FeCo2NiB4 (Amm2)

The starting structure is that of NiB (Cmcm), with 1/2 of the Ni replaced by Co and 1/4 of the Ni replaced by Fe in one ordered arrangement.

Method
VASP relaxed the cell in PBEsol, with PBE PAW potentials (B, Fe, Co, Ni), a 520 eV cutoff, Gaussian smearing of 0.1 eV. A copy was also relaxed with the machine-learned potential PET-OMat-S.

Computing times, on virtual CPUs of a shared Intel Xeon server
Method | k-points | One run
PBEsol (VASP) | 6×13×13 | 3 min on 8 CPUs
r2SCAN (VASP) | 6×13×13 | 8.5 min on 16 CPUs
PET-OMat-S | n/a | under 1 s on 1 CPU
One run is the wall time to compute the 8-atom cell from scratch, at fixed geometry with those k-points, plus any analysis of its bands, orbitals and charges, which differs between methods.

The density of states is a broadened average over interpolated bands, and can be 20% or more from the value at the Fermi level itself. The spins were started parallel, and another order may lie lower.

Properties
Property | PBEsol | PET-OMat-S
Formation energy (eV/atom) | −0.424 | −0.330
Spin moment per atom (μB) | 0.04 | n/a
Volume per atom (Å³) | 7.66 | 7.87
Bulk modulus (GPa) | n/a | 279
Density of states at E_F (states/eV per atom) | 0.37 | n/a

It has no band gap in PBEsol, and the states at the Fermi level are mainly Co d and Fe d.

Stability
At 0 K, PET-OMat-S finds no imaginary vibration in a supercell of 64 atoms.

Structure
The crystal is orthorhombic (Amm2). Its primitive cell in JSON:
{"lattice_angstrom": [[0.0, 6.0324, 0.0], [3.594, 0.0, 1.4138], [3.594, 0.0, -1.4138]], "species": ["B", "B", "B", "B", "Fe", "Co", "Co", "Ni"], "fractional": [[0.2551, 0.5721, 0.5721], [0.5, 0.4241, 0.4241], [0.7449, 0.5721, 0.5721], [0.0, 0.4278, 0.4278], [0.5, 0.1382, 0.1382], [0.2417, 0.8612, 0.8612], [0.7583, 0.8612, 0.8612], [0.0, 0.1432, 0.1432]]}